Relaxed structures from a DFT study of Sb on Ga's site in GaAs (F-43m)

They can include metastable forms and reference structures, such as a clean host or a free molecule. Learned potentials proposed many of the starting structures, and made any amorphous part.

A periodic cell (As27Ga26Sb), relaxed in r2SCAN:
54
Lattice="-8.502 0 8.502 0 8.502 8.502 -8.502 8.502 0" pbc="T T T"
Ga -2.755 2.743 0.031
Sb -8.084 8.073 0.412
Ga -0.048 2.908 2.87
As -4.291 4.293 4.213
As -7.13 7.134 4.211
As -9.968 9.946 4.234
Ga -2.862 2.889 5.638
Ga -5.709 5.713 5.619
Ga -8.539 8.535 5.648
Ga -8.474 2.749 5.742
Ga -5.644 11.323 5.681
Ga -2.749 8.473 5.754
As -12.766 9.951 7.038
As -7.092 4.286 7.064
As -9.937 7.103 7.068
As -4.287 7.087 7.077
As -7.111 9.934 7.073
As -9.941 12.795 7.065
Ga -5.629 2.915 8.451
Ga -2.918 5.64 8.489
Ga -8.518 5.688 8.486
Ga -11.355 8.535 8.468
Ga -5.697 8.511 8.49
Ga -8.531 11.362 8.476
As -9.937 4.284 9.913
As -12.789 7.13 9.877
As -7.094 7.083 9.912
As -9.931 9.934 9.897
As -4.312 9.954 9.911
As -12.751 12.731 9.939
As -7.145 12.84 9.859
As -15.449 10.163 10.05
As -10.221 15.496 10.083
Ga -11.381 5.709 11.3
Ga -5.687 5.658 11.321
Ga -8.514 8.511 11.309
Ga -5.731 11.424 11.274
Ga -14.125 8.561 11.38
Ga -2.974 8.553 11.386
Ga -11.324 11.327 11.36
Ga -8.587 14.165 11.368
As -9.924 7.086 12.721
As -7.092 9.954 12.695
As -12.762 15.552 12.746
As -12.672 9.906 12.833
As -15.569 12.727 12.758
As -9.904 12.685 12.825
Ga -5.615 8.557 14.035
Ga -8.514 5.64 14.092
Ga -11.331 14.143 14.176
As -15.411 15.491 15.291
As -12.675 12.676 15.602
As -9.743 9.745 15.76
Ga -14.127 14.154 16.923

A periodic cell (As27Ga26Sb, charge -2), relaxed in r2SCAN:
54
Lattice="-8.502 0 8.502 0 8.502 8.502 -8.502 8.502 0" pbc="T T T"
Ga -5.711 2.925 2.824
Ga -8.487 5.835 2.76
Ga -2.898 0.192 2.953
As -4.247 4.31 4.241
As -7.051 7.151 4.228
As -9.879 10.034 4.271
Ga -8.497 8.533 5.647
Ga -5.636 0.05 5.662
Ga -2.827 2.899 5.687
Ga -5.698 5.691 5.675
Ga -8.519 2.757 5.764
As -9.872 12.802 7.049
As -7.064 4.226 7.096
As -9.907 7.098 7.061
As -4.257 7.13 7.051
As -7.057 9.945 7.066
As -12.754 9.976 7.085
Ga -2.655 5.899 8.427
Ga -11.27 2.81 8.49
Ga -8.475 5.681 8.479
Ga -11.321 8.541 8.471
Ga -5.653 8.527 8.506
Ga -8.488 11.363 8.469
Ga -14.198 11.303 8.595
Sb -8.874 16.072 8.707
As -15.709 9.826 9.78
As -12.712 12.77 9.788
As -9.9 4.277 9.917
As -12.758 7.125 9.881
As -7.056 7.094 9.924
As -9.906 9.959 9.906
As -4.277 10.005 9.929
As -7.092 12.837 9.861
As -10.739 15.042 10.755
Ga -11.325 5.729 11.31
Ga -8.481 8.538 11.322
Ga -14.201 8.604 11.264
Ga -16.924 11.325 11.256
Ga -11.333 11.417 11.322
Ga -14.075 14.155 11.286
As -12.721 9.932 12.708
As -15.535 12.737 12.678
As -9.893 7.115 12.75
As -7.072 9.956 12.758
As -9.803 12.687 12.789
As -12.771 15.609 12.802
Ga -14.128 11.347 14.129
Ga -11.278 14.139 14.109
Ga -16.922 14.154 14.089
Ga -11.318 8.563 14.176
As -15.483 15.563 15.448
As -12.679 12.719 15.564
As -9.843 9.775 15.721
Ga -14.108 14.176 16.91

A periodic cell (As27Ga26Sb, charge -2, atomic moments summing to 1 μB), relaxed in r2SCAN:
54
Lattice="-8.502 0 8.502 0 8.502 8.502 -8.502 8.502 0" pbc="T T T"
Ga -5.671 2.895 2.807
Ga -8.485 5.745 2.762
Ga -2.92 0.179 2.914
As -4.229 4.307 4.227
As -7.061 7.134 4.209
As -9.881 10.007 4.244
Ga -8.493 8.524 5.635
Ga -2.806 2.901 5.671
Ga -5.663 5.712 5.655
Ga -14.166 8.51 5.676
As -7.055 4.252 7.06
As -9.909 7.098 7.051
As -4.213 7.132 7.057
As -7.06 9.941 7.057
As -12.741 9.965 7.051
As -9.868 12.815 7.061
Ga -11.25 2.823 8.432
Ga -8.469 5.685 8.467
Ga -2.782 5.739 8.484
Ga -11.325 8.54 8.463
Ga -5.638 8.524 8.489
Ga -14.203 11.285 8.519
Ga -8.479 11.365 8.477
Sb -8.903 16.134 8.95
As -15.686 9.847 9.788
As -12.771 12.71 9.835
As -9.899 4.284 9.897
As -12.752 7.125 9.879
As -7.05 7.097 9.909
As -9.898 9.947 9.899
As -4.246 10.006 9.88
As -7.055 12.803 9.869
As -10.771 15.029 10.748
Ga -8.434 2.833 11.255
Ga -11.309 5.736 11.306
Ga -8.463 8.54 11.324
Ga -14.191 8.6 11.266
Ga -11.325 11.383 11.328
Ga -14.11 14.158 11.307
As -12.721 9.921 12.726
As -7.047 9.958 12.747
As -15.563 12.752 12.708
As -9.88 7.125 12.751
As -9.823 12.707 12.771
As -12.788 15.617 12.791
Ga -14.129 11.355 14.13
Ga -16.91 14.211 14.14
Ga -11.305 14.153 14.109
Ga -11.264 8.595 14.194
Ga -8.507 11.284 14.208
As -15.549 15.655 15.549
As -12.703 12.748 15.565
As -9.776 9.832 15.692
Ga -14.142 14.205 16.907

A periodic cell (As27Ga26Sb, charge -4), relaxed in r2SCAN:
54
Lattice="-8.502 0 8.502 0 8.502 8.502 -8.502 8.502 0" pbc="T T T"
Ga -5.637 2.864 2.789
Ga -2.971 0.198 2.953
As -4.216 4.304 4.217
As -7.06 7.119 4.172
As -9.867 10.002 4.208
Ga -2.788 2.867 5.639
Ga -5.648 5.741 5.643
Ga -8.473 8.517 5.595
Ga -14.295 8.491 5.818
As -7.023 4.257 7.038
As -9.888 7.103 7.024
As -7.04 9.927 7.036
As -12.74 9.966 7.04
As -9.895 12.756 7.043
As -4.173 7.122 7.056
Ga -11.212 2.826 8.401
Ga -8.437 5.69 8.439
Ga -11.318 8.537 8.44
Ga -5.599 8.521 8.47
Ga -8.453 11.358 8.454
Ga -11.162 14.323 8.524
Ga -14.16 11.298 8.551
Sb -9.149 15.953 9.142
As -15.733 9.842 9.679
As -12.719 12.752 9.818
As -9.882 4.308 9.882
As -12.753 7.125 9.856
As -7.023 7.106 9.893
As -9.877 9.931 9.881
As -4.212 10.008 9.858
As -7.03 12.745 9.89
As -11.017 15.031 10.993
Ga -8.408 2.828 11.216
Ga -14.223 8.629 11.218
Ga -8.529 14.313 11.152
Ga -11.305 5.749 11.298
Ga -8.441 8.539 11.323
Ga -11.305 11.384 11.31
Ga -14.059 14.197 11.314
As -12.701 9.918 12.704
As -7.028 9.956 12.749
As -9.794 12.738 12.722
As -15.548 12.757 12.688
As -9.861 7.123 12.75
As -12.907 15.666 12.917
Ga -14.114 11.355 14.112
Ga -11.299 14.189 14.05
Ga -11.218 8.627 14.222
Ga -8.515 11.299 14.17
Ga -16.92 14.174 14.167
As -12.683 12.755 15.54
As -9.67 9.835 15.733
As -15.699 15.644 15.697
Ga -14.164 14.17 16.909

A periodic cell (As27Ga26Sb, charge -3, atomic moments summing to 0.5 μB), relaxed in r2SCAN:
54
Lattice="-8.502 0 8.502 0 8.502 8.502 -8.502 8.502 0" pbc="T T T"
Ga -8.504 5.848 2.701
Ga -5.675 2.894 2.805
Ga -2.934 0.205 2.942
As -4.235 4.311 4.231
As -7.05 7.146 4.201
As -9.874 10.022 4.24
Ga -8.487 8.527 5.625
Ga -5.69 0.024 5.702
Ga -2.808 2.887 5.666
Ga -5.675 5.72 5.666
As -9.903 7.099 7.045
As -4.207 7.14 7.049
As -7.051 4.236 7.063
As -7.053 9.941 7.055
As -12.753 9.973 7.063
As -9.89 12.789 7.052
Ga -11.231 2.814 8.421
Ga -8.458 5.681 8.461
Ga -2.684 5.859 8.49
Ga -11.326 8.539 8.459
Ga -5.626 8.527 8.488
Ga -8.473 11.368 8.466
Ga -14.202 11.292 8.575
Sb -8.943 15.902 8.926
As -15.733 9.819 9.734
As -12.729 12.746 9.804
As -9.898 4.287 9.899
As -12.765 7.127 9.874
As -7.044 7.1 9.91
As -9.897 9.949 9.896
As -4.242 10.018 9.884
As -7.059 12.794 9.881
As -10.864 15.042 10.867
Ga -8.412 2.823 11.23
Ga -14.213 8.633 11.243
Ga -11.313 5.744 11.305
Ga -8.465 8.54 11.327
Ga -11.323 11.402 11.324
Ga -14.088 14.155 11.3
As -12.712 9.926 12.712
As -15.555 12.742 12.691
As -9.792 12.718 12.746
As -9.882 7.125 12.761
As -7.058 9.965 12.756
As -12.816 15.617 12.829
Ga -14.121 11.352 14.122
Ga -11.287 14.145 14.09
Ga -16.918 14.174 14.135
Ga -11.253 8.625 14.21
Ga -8.544 11.28 14.224
As -15.559 15.617 15.546
As -12.687 12.738 15.56
As -9.738 9.8 15.741
Ga -14.14 14.178 16.905

A periodic cell (As27Ga26Sb, charge -1, atomic moments summing to 0.5 μB), relaxed in r2SCAN:
54
Lattice="-8.502 0 8.502 0 8.502 8.502 -8.502 8.502 0" pbc="T T T"
Sb -7.968 7.898 0.517
Ga -0.055 2.889 2.832
As -4.285 4.306 4.217
As -7.126 7.121 4.237
As -9.967 9.956 4.237
Ga -2.856 2.904 5.645
Ga -5.704 5.717 5.648
Ga -8.537 8.535 5.653
As -12.764 9.959 7.04
As -7.11 4.276 7.051
As -9.944 7.101 7.06
As -4.271 7.114 7.074
As -7.112 9.945 7.07
As -9.938 12.82 7.071
Ga -5.666 2.895 8.447
Ga -8.522 5.682 8.482
Ga -2.912 5.67 8.505
Ga -11.35 8.534 8.469
Ga -5.692 8.522 8.491
Ga -8.528 11.372 8.477
As -9.95 4.274 9.894
As -12.765 7.118 9.88
As -7.105 7.096 9.902
As -9.934 9.945 9.895
As -4.295 9.97 9.897
As -12.774 12.735 9.918
As -7.133 12.828 9.871
As -15.458 10.115 10.041
As -10.207 15.473 10.138
Ga -11.353 5.713 11.301
Ga -5.697 5.663 11.312
Ga -8.514 8.522 11.316
Ga -5.722 11.41 11.283
Ga -14.142 8.527 11.362
Ga -2.963 8.564 11.376
Ga -11.349 11.336 11.354
Ga -8.574 14.151 11.385
As -9.929 7.11 12.737
As -7.108 9.971 12.711
As -15.592 12.73 12.734
As -12.778 15.572 12.731
As -12.701 9.897 12.805
As -9.92 12.69 12.813
Ga -5.626 8.568 14.043
Ga -8.501 5.667 14.096
Ga -14.153 11.334 14.159
Ga -11.352 14.148 14.155
Ga -11.241 8.552 14.266
Ga -8.554 11.251 14.25
As -15.354 15.461 15.295
As -12.688 12.684 15.587
As -9.72 9.75 15.788
Ga -14.113 14.143 16.934
Ga -11.255 11.246 16.954

A periodic cell (As27Ga26Sb), relaxed in r2SCAN:
54
Lattice="-8.502 0 8.502 0 8.502 8.502 -8.502 8.502 0" pbc="T T T"
Sb -7.997 7.951 0.502
Ga -0.063 2.898 2.859
As -4.297 4.27 4.207
As -7.135 7.117 4.216
As -9.973 9.923 4.219
Ga -2.872 2.858 5.623
Ga -0.038 5.621 5.59
Ga -5.711 5.693 5.616
Ga -8.549 8.517 5.645
Ga -5.658 11.311 5.676
Ga -2.753 8.481 5.757
As -7.107 4.267 7.049
As -12.777 9.928 7.03
As -9.952 7.085 7.058
As -4.294 7.076 7.068
As -7.121 9.916 7.068
As -9.957 12.762 7.058
Ga -5.644 2.895 8.431
Ga -2.927 5.623 8.471
Ga -8.53 5.668 8.475
Ga -11.365 8.515 8.462
Ga -5.708 8.491 8.485
Ga -2.76 11.216 8.506
Ga -8.542 11.338 8.473
As -9.953 4.264 9.897
As -12.789 7.105 9.874
As -7.112 7.067 9.9
As -9.946 9.915 9.894
As -4.318 9.932 9.902
As -12.768 12.717 9.927
As -7.149 12.797 9.87
As -15.456 10.137 10.05
As -10.204 15.461 10.077
Ga -5.704 5.645 11.309
Ga -11.383 5.688 11.297
Ga -8.528 8.491 11.307
Ga -5.735 11.383 11.285
Ga -14.118 8.541 11.384
Ga -2.98 8.531 11.373
Ga -11.339 11.315 11.351
Ga -8.581 14.127 11.384
As -9.94 7.073 12.722
As -7.114 9.929 12.703
As -12.784 15.535 12.743
As -12.684 9.898 12.827
As -15.581 12.717 12.752
As -9.921 12.665 12.824
Ga -5.647 8.531 14.048
Ga -11.352 14.123 14.169
Ga -8.511 11.222 14.252
As -15.432 15.45 15.323
As -12.689 12.656 15.599
As -9.742 9.714 15.774
Ga -14.126 14.111 16.938

A periodic cell (As27Ga26Sb), relaxed in r2SCAN:
54
Lattice="-8.502 0 8.502 0 8.502 8.502 -8.502 8.502 0" pbc="T T T"
Sb -8.084 8.076 0.428
Ga -0.057 2.913 2.873
As -4.289 4.276 4.227
As -7.13 7.118 4.214
As -9.964 9.933 4.241
Ga -2.866 2.866 5.649
Ga -5.71 5.695 5.633
Ga -8.536 8.524 5.655
Ga -5.657 11.335 5.681
Ga -2.75 8.493 5.767
As -7.112 4.278 7.069
As -9.946 7.098 7.071
As -4.291 7.091 7.072
As -12.774 9.932 7.052
As -7.114 9.937 7.073
As -9.95 12.784 7.07
Ga -5.639 2.913 8.456
Ga -2.931 5.637 8.483
Ga -8.527 5.689 8.491
Ga -11.361 8.523 8.483
Ga -5.7 8.515 8.489
Ga -2.755 11.242 8.511
Ga -8.533 11.361 8.483
As -9.95 4.28 9.908
As -12.806 7.12 9.887
As -7.108 7.097 9.909
As -9.943 9.938 9.903
As -4.315 9.964 9.902
As -12.766 12.739 9.938
As -7.149 12.839 9.865
As -15.451 10.175 10.062
As -10.237 15.492 10.081
Ga -11.388 5.697 11.307
Ga -5.698 5.674 11.319
Ga -8.529 8.515 11.316
Ga -5.733 11.416 11.285
Ga -14.135 8.551 11.386
Ga -2.977 8.56 11.378
Ga -11.339 11.335 11.36
Ga -8.588 14.166 11.362
As -9.945 7.091 12.727
As -7.113 9.962 12.701
As -12.772 15.564 12.745
As -12.685 9.91 12.836
As -15.582 12.74 12.756
As -9.911 12.687 12.826
Ga -5.634 8.56 14.036
Ga -8.536 5.641 14.091
Ga -11.345 14.148 14.171
Ga -8.506 11.244 14.258
As -15.432 15.494 15.284
As -12.687 12.685 15.606
As -9.719 9.71 15.797
Ga -14.151 14.161 16.929

A periodic cell (As27Ga26Sb, charge -1, atomic moments summing to 0.5 μB), relaxed in r2SCAN:
54
Lattice="-8.502 0 8.502 0 8.502 8.502 -8.502 8.502 0" pbc="T T T"
Sb -7.916 7.958 0.58
As -4.267 4.292 4.239
As -7.12 7.119 4.243
As -9.941 9.947 4.25
Ga -5.629 0.061 5.568
Ga -2.843 2.878 5.662
Ga -5.694 5.716 5.652
Ga -8.516 8.531 5.672
As -7.112 4.284 7.048
As -9.933 7.105 7.075
As -4.253 7.124 7.065
As -12.754 9.949 7.066
As -7.088 9.947 7.082
As -9.923 12.799 7.089
Ga -5.645 2.934 8.446
Ga -8.509 5.691 8.495
Ga -2.887 5.684 8.496
Ga -11.336 8.53 8.492
Ga -5.669 8.523 8.499
Ga -8.505 11.367 8.501
As -9.956 4.285 9.894
As -12.764 7.116 9.887
As -7.092 7.107 9.915
As -9.924 9.948 9.917
As -4.272 9.974 9.902
As -12.754 12.763 9.919
As -7.112 12.826 9.893
As -15.425 10.213 10.078
As -10.17 15.488 10.117
Ga -11.353 5.713 11.313
Ga -5.684 5.679 11.325
Ga -14.168 8.525 11.34
Ga -8.508 8.523 11.337
Ga -5.701 11.395 11.306
Ga -8.561 2.928 11.358
Ga -2.936 8.561 11.376
Ga -11.349 11.342 11.361
Ga -8.565 14.152 11.388
As -7.106 9.975 12.735
As -12.762 15.585 12.746
As -9.94 7.123 12.755
As -12.714 9.894 12.792
As -9.911 12.695 12.819
As -15.591 12.758 12.756
Ga -8.512 5.681 14.122
Ga -14.146 11.34 14.159
Ga -11.339 14.155 14.167
Ga -11.241 8.592 14.268
Ga -8.568 11.252 14.266
As -15.382 15.482 15.337
As -12.683 12.691 15.596
As -9.712 9.748 15.798
Ga -11.241 11.25 16.943
Ga -14.114 14.145 16.942

A periodic cell (As27Ga26Sb, charge -1, atomic moments summing to 0.5 μB), relaxed in r2SCAN:
54
Lattice="-8.502 0 8.502 0 8.502 8.502 -8.502 8.502 0" pbc="T T T"
Ga -5.697 2.937 2.818
Ga -2.886 0.183 2.922
Ga -8.524 5.645 2.909
As -4.235 4.311 4.249
As -7.088 7.11 4.244
As -9.884 10.019 4.281
Ga -14.038 8.547 5.59
Ga -8.466 2.769 5.738
Ga -2.797 2.932 5.703
Ga -5.684 5.69 5.676
Ga -8.501 8.528 5.664
As -7.069 4.243 7.102
As -9.909 7.095 7.074
As -4.256 7.103 7.089
As -12.723 9.979 7.075
As -7.074 9.954 7.08
As -9.863 12.858 7.091
Ga -14.111 5.705 8.419
Ga -11.303 2.854 8.505
Ga -8.485 5.684 8.497
Ga -2.884 5.66 8.512
Ga -11.321 8.539 8.481
Ga -5.665 8.53 8.507
Ga -14.225 11.266 8.534
Ga -8.493 11.382 8.494
Sb -8.824 16.316 8.509
As -15.711 9.829 9.813
As -9.899 4.275 9.927
As -12.748 7.123 9.897
As -7.059 7.095 9.927
As -9.899 9.949 9.912
As -4.279 10 9.919
As -12.795 12.679 9.879
As -7.091 12.858 9.876
As -10.463 15.237 10.471
Ga -11.316 5.726 11.322
Ga -14.225 8.546 11.273
Ga -8.471 8.54 11.332
Ga -16.944 11.33 11.283
Ga -11.344 11.34 11.339
Ga -14.111 14.165 11.315
As -12.759 9.888 12.729
As -7.039 9.953 12.745
As -15.553 12.744 12.705
As -12.697 15.604 12.73
As -9.887 7.12 12.754
As -9.877 12.648 12.821
Ga -14.145 11.341 14.138
Ga -16.905 14.207 14.117
Ga -11.3 14.155 14.139
Ga -11.329 8.521 14.178
As -15.368 15.599 15.379
As -9.909 9.877 15.644
As -12.711 12.733 15.566

A periodic cell (As64Ga63Sb, charge +2), relaxed in r2SCAN:
128
Lattice="-11.336 0 11.336 0 11.336 11.336 -11.336 11.336 0" pbc="T T T"
Ga -5.671 5.67 0.011
Ga -2.889 2.889 0.052
Ga -8.454 8.453 0.059
Ga -5.679 2.842 2.847
Ga -8.488 5.648 2.849
Ga -2.845 5.677 2.847
Ga -5.652 8.484 2.85
Ga -2.885 0.056 2.889
Ga -0.051 2.888 2.891
Ga -11.278 8.454 2.883
Ga -8.453 11.282 2.885
As -4.251 4.249 4.254
As -7.082 7.078 4.255
As -9.909 9.912 4.278
As -12.752 12.755 4.278
Ga -5.667 0.01 5.669
Ga -8.49 2.842 5.657
Ga -2.845 2.843 5.683
Ga -11.326 5.669 5.666
Ga -5.667 5.663 5.67
Ga -0.01 5.669 5.672
Ga -14.164 8.507 5.681
Ga -8.487 8.484 5.686
Ga -2.847 8.485 5.654
Ga -11.331 11.334 5.69
Ga -5.668 11.327 5.669
Ga -8.504 14.167 5.683
As -7.083 4.249 7.085
As -9.922 7.082 7.089
As -4.252 7.079 7.084
As -12.749 9.919 7.093
As -7.084 9.921 7.087
As -15.584 12.747 7.089
As -9.917 12.751 7.093
As -12.749 15.582 7.088
Ga -11.285 2.887 8.448
Ga -8.449 0.055 8.451
Ga -5.655 2.842 8.493
Ga -2.847 5.65 8.491
Ga -14.167 5.684 8.505
Ga -8.489 5.676 8.492
Ga -16.992 8.507 8.508
Ga -11.331 8.504 8.507
Ga -5.682 8.485 8.49
Ga -0.057 8.452 8.454
Ga -14.165 11.337 8.508
Ga -8.504 11.33 8.507
Ga -2.884 11.283 8.452
Ga -11.338 14.165 8.508
Ga -5.681 14.167 8.505
Ga -8.506 16.993 8.507
As -9.916 4.271 9.918
As -12.751 7.09 9.921
As -7.086 7.083 9.924
As -15.58 9.919 9.923
As -9.92 9.92 9.921
As -4.274 9.914 9.913
As -12.75 12.75 9.922
As -18.396 12.754 9.921
As -7.09 12.752 9.919
As -15.585 15.581 9.924
As -9.918 15.58 9.921
As -12.756 18.393 9.916
Ga -8.447 2.887 11.287
Ga -11.335 5.686 11.337
Ga -5.664 5.669 11.328
Ga -14.166 8.504 11.341
Ga -8.505 8.505 11.333
Ga -2.882 8.452 11.28
Ga -16.984 11.334 11.341
Ga -11.335 11.335 11.337
Ga -5.687 11.335 11.334
Ga -14.165 14.165 11.335
Ga -8.505 14.165 11.34
Ga -11.334 16.982 11.338
Sb -11.333 22.664 11.336
As -12.754 4.272 12.756
As -15.583 7.083 12.75
As -9.919 7.091 12.752
As -18.396 9.912 12.762
As -12.751 9.919 12.752
As -7.09 9.92 12.751
As -9.92 12.75 12.752
As -15.58 12.752 12.755
As -4.274 12.755 12.754
As -21.164 12.852 12.847
As -18.409 15.599 12.768
As -12.752 15.58 12.754
As -7.085 15.581 12.75
As -15.592 18.416 12.766
As -9.913 18.393 12.76
As -12.851 21.163 12.852
Ga -8.504 5.683 14.168
Ga -11.34 8.504 14.167
Ga -5.679 8.507 14.166
Ga -14.166 11.33 14.168
Ga -8.506 11.337 14.167
Ga -16.99 14.167 14.168
Ga -11.332 14.165 14.167
Ga -14.165 16.993 14.167
As -12.749 7.083 15.585
As -15.586 9.921 15.587
As -9.921 9.919 15.581
As -7.087 12.747 15.585
As -18.414 12.765 15.595
As -12.753 12.752 15.581
As -21.239 15.599 15.599
As -15.587 15.59 15.588
As -9.922 15.582 15.587
As -18.419 18.422 15.589
As -12.763 18.417 15.593
As -15.594 21.242 15.597
Ga -8.506 8.507 16.992
Ga -11.339 11.335 16.985
Ga -14.167 14.167 16.991
Ga -17.003 17.006 17.005
As -12.759 9.914 18.397
As -15.594 12.766 18.413
As -9.918 12.755 18.398
As -18.42 15.59 18.421
As -12.767 15.599 18.41
As -21.242 18.416 18.415
As -15.588 18.423 18.42
As -18.412 21.242 18.413
As -12.846 12.85 21.165
As -15.598 15.599 21.24
As -18.415 18.416 21.244
As -21.155 21.159 21.155

A periodic cell (As64Ga63Sb), relaxed in r2SCAN:
128
Lattice="-11.336 0 11.336 0 11.336 11.336 -11.336 11.336 0" pbc="T T T"
Ga -2.854 2.848 0.027
Ga -5.65 5.647 0.018
Ga -8.45 8.443 0.015
Sb -11.297 11.315 0.04
Ga -8.49 5.65 2.847
Ga -2.824 5.658 2.849
Ga -5.659 8.489 2.844
Ga -5.66 2.817 2.85
Ga -11.322 8.443 2.889
Ga -14.202 11.325 2.893
Ga -8.444 11.322 2.895
Ga -11.329 14.204 2.898
As -4.24 4.236 4.262
As -7.075 7.071 4.262
As -9.91 9.907 4.263
As -12.742 12.738 4.267
Ga -8.488 2.817 5.678
Ga -11.32 5.647 5.687
Ga -5.659 5.654 5.679
Ga -14.155 8.485 5.688
Ga -8.493 8.489 5.68
Ga -2.826 8.483 5.673
Ga -16.99 11.318 5.683
Ga -11.326 11.322 5.685
Ga -5.649 11.317 5.689
Ga -14.162 14.156 5.683
Ga -8.487 14.153 5.689
Ga -11.323 16.989 5.684
As -7.075 4.235 7.097
As -9.905 7.072 7.098
As -4.241 7.07 7.096
As -12.741 9.905 7.102
As -7.074 9.902 7.097
As -15.577 12.738 7.097
As -9.907 12.737 7.101
As -12.743 15.571 7.096
Ga -11.31 2.849 8.483
Ga -14.152 5.652 8.521
Ga -8.489 5.657 8.514
Ga -16.986 8.485 8.518
Ga -11.321 8.489 8.516
Ga -5.663 8.483 8.512
Ga -19.78 11.325 8.471
Ga -14.159 11.325 8.514
Ga -8.491 11.318 8.516
Ga -2.858 11.303 8.481
Ga -5.654 14.149 8.522
Ga -16.991 14.156 8.512
Ga -11.328 14.155 8.514
Ga -14.164 16.983 8.51
Ga -8.487 16.983 8.519
Ga -11.335 19.774 8.468
As -9.904 4.239 9.935
As -12.738 7.073 9.935
As -7.072 7.068 9.934
As -15.572 9.906 9.932
As -9.905 9.903 9.936
As -4.246 9.897 9.933
As -18.407 12.737 9.932
As -12.741 12.738 9.932
As -7.074 12.734 9.936
As -15.577 15.57 9.93
As -9.907 15.567 9.932
As -12.744 18.397 9.929
Ga -16.989 11.322 11.348
Ga -11.324 11.321 11.349
Ga -19.775 14.205 11.345
Ga -14.16 14.155 11.345
Ga -11.326 16.983 11.347
Ga -14.205 19.774 11.34
Ga -11.321 5.657 11.353
Ga -14.157 8.489 11.352
Ga -8.487 8.485 11.351
Ga -5.66 11.316 11.353
Ga -8.491 14.153 11.352
Ga -16.988 16.99 11.351
As -12.739 4.239 12.769
As -15.575 7.072 12.767
As -9.901 7.068 12.771
As -18.412 9.907 12.763
As -12.737 9.903 12.767
As -7.071 9.899 12.771
As -15.572 12.737 12.765
As -9.905 12.734 12.767
As -4.243 12.732 12.77
As -18.381 15.594 12.773
As -12.741 15.567 12.765
As -7.073 15.569 12.769
As -15.592 18.383 12.773
As -9.91 18.403 12.764
As -21.063 12.927 12.946
As -12.91 21.075 12.921
Ga -11.321 8.485 14.185
Ga -14.157 11.318 14.182
Ga -8.488 11.319 14.185
Ga -16.984 14.153 14.187
Ga -11.321 14.153 14.182
Ga -19.819 16.989 14.19
Ga -14.155 16.983 14.186
Ga -16.99 19.819 14.188
As -12.739 7.068 15.6
As -15.576 9.902 15.598
As -9.902 9.899 15.602
As -18.38 12.74 15.629
As -12.738 12.734 15.598
As -7.071 12.733 15.602
As -21.236 15.593 15.627
As -15.569 15.568 15.605
As -9.905 15.569 15.6
As -18.403 18.402 15.606
As -12.742 18.382 15.625
As -15.591 21.232 15.623
Ga -11.321 11.316 17.013
Ga -14.152 14.149 17.019
Ga -16.986 16.984 17.023
Ga -19.821 19.819 17.019
As -12.741 9.898 18.427
As -15.584 12.736 18.425
As -9.903 12.733 18.43
As -18.404 15.568 18.44
As -12.738 15.581 18.425
As -21.237 18.383 18.417
As -15.57 18.403 18.44
As -18.385 21.232 18.417
As -12.878 12.866 21.131
As -21.086 21.074 21.096
As -15.583 15.581 21.271
As -18.383 18.381 21.267
